Crystal record: Hf2S3Se (C2/m)

This crystal was built from Zr2S3Se (C2/m) by replacing Zr by Hf.

Structure relaxed by rev-vdW-DF2 in the program VASP. Also run on that structure: the hybrid HSE06+D3(BJ) (VASP). Relaxed separately: the machine-learned potential PET-MAD-S 1.6+D3(BJ) and r2SCAN+D3(BJ) (VASP).

Computing times, on virtual CPUs of a shared AMD EPYC server
Method | k-points | One run
rev-vdW-DF2 (VASP) | 9×9×9 | 3.8 min on 12 CPUs
r2SCAN+D3(BJ) (VASP) | 9×9×9 | 4.4 min on 16 CPUs
HSE06+D3(BJ) (VASP) | 5×5×5 | 1.8 h on 16 CPUs
PET-MAD-S 1.6+D3(BJ) | n/a | under 1 s on 1 CPU
One run is the wall time to compute the 12-atom cell from scratch, at fixed geometry with those k-points, plus any analysis of its bands, orbitals and charges, which differs between methods.

The formation energy's elemental references include the S8 molecule.

Monoclinic, C2/m (No. 12), with a = 15.888 Å, b = 3.648 Å, c = 12.423 Å, β = 128.8°
S 4i (0.0644, 0, 0.1951), 4i (0.6858, 0, 0.0544), 4i (0.1850, 0, 0.5525)
Se 4i (0.4331, 0, 0.3145)
Hf 4i (0.8748, 0, 0.1213), 4i (0.3733, 0, 0.6257)

Property | Method and value
Band gap (eV) | rev-vdW-DF2 gives 0.58, HSE06+D3(BJ) gives 1.33, r2SCAN+D3(BJ) gives 1.05
Formation energy (eV/atom) | rev-vdW-DF2 gives −1.624, PET-MAD-S 1.6+D3(BJ) gives −1.807
Volume per atom (Å³) | rev-vdW-DF2 gives 23.37, PET-MAD-S 1.6+D3(BJ) gives 23.56, r2SCAN+D3(BJ) gives 23.52
Bulk modulus (GPa) | PET-MAD-S 1.6+D3(BJ) gives 34
Harmonic-mean electron mass (m_e) | rev-vdW-DF2 gives 0.425
Harmonic-mean hole mass (m_e) | rev-vdW-DF2 gives 0.32

In rev-vdW-DF2 the gap is indirect; the valence edge is mainly S p and Se p; the conduction edge is mainly Hf d.

At 0 K, PET-MAD-S 1.6+D3(BJ) finds no imaginary vibration in a supercell of 24 atoms.